Computed properties of PdAuCu2Sn2 (Imma)

PdAuCu2Sn2 was modelled from PdNiSn (P4/nmm) by replacing Ni by Cu, then replacing 50% of the Pd by Au in an ordered pattern.

Method
VASP relaxed the cell in r2SCAN, with PBE PAW potentials (Cu, Pd, Sn_d, Au), a 500 eV cutoff, Gaussian smearing of 0.1 eV. A copy was also relaxed with PBEsol (GPAW) and the machine-learned potential PET-OMat-S.

Computing times, on virtual CPUs of a shared AMD EPYC server
Method | k-points | One run
r2SCAN (VASP) | 6×6×6 | not given
PBEsol (GPAW) | 6×6×6 | 4.2 min on 8 CPUs
LAK (VASP) | 6×6×6 | not given
OFR2 (VASP) | 6×6×6 | not given
PET-OMat-S | n/a | under 1 s on 1 CPU
One run is the wall time to compute the 12-atom cell from scratch, at fixed geometry with those k-points, plus any analysis of its bands, orbitals and charges, which differs between methods.

Optical values are for the mean permittivity over polarisations, from direct transitions, broadened by 0.1 eV or more, and lack excitons, local fields and phonons. They have a k-mesh of their own (8×8×8), which can leave them a few per cent off. Free electrons have Gaussian fillings of 0.2 eV here, and an assumed damping of 0.1 eV. In tests on known metals, the reflectance of orange or red light was typically 5 points off, but up to 30 in coloured ones such as copper and gold.

Structure
The crystal is orthorhombic (Imma). Its primitive cell in extended XYZ format, in Å:
12
Lattice="-4.0089 4.0089 0 -4.0049 -4.0049 0 4.0069 -0.002 6.5224" pbc="T T T"
Cu -3.933 -3.933 0
Cu -4.078 -0.069 0
Cu -2.074 -2.074 0
Cu -5.938 -1.929 0
Pd -6.01 0.003 1.848
Pd 0.001 -2.003 4.674
Au -2.003 0.001 1.69
Au -0.001 2.003 4.833
Sn 2.003 -0.001 4.557
Sn -2.003 0.001 4.496
Sn -4.006 -2.001 2.026
Sn -4.008 2.005 1.965

Properties
Formation energy (eV/atom): r2SCAN gives −0.135, PBEsol gives −0.194, PET-OMat-S gives −0.167
Volume per atom (Å³): r2SCAN gives 17.45, PBEsol gives 17.12, PET-OMat-S gives 18.03
Reflectance at 589 nm (%): r2SCAN gives 67.4, PBEsol gives 68.7
Refractive index at 589 nm: r2SCAN gives 1.76, PBEsol gives 1.85

It has no band gap in r2SCAN.

Stability
At 0 K, PET-OMat-S finds no imaginary vibration in a supercell of 48 atoms. Its r2SCAN energy of mixing from PdCuSn and AuCuSn in the P4/nmm structure is +4 meV/atom.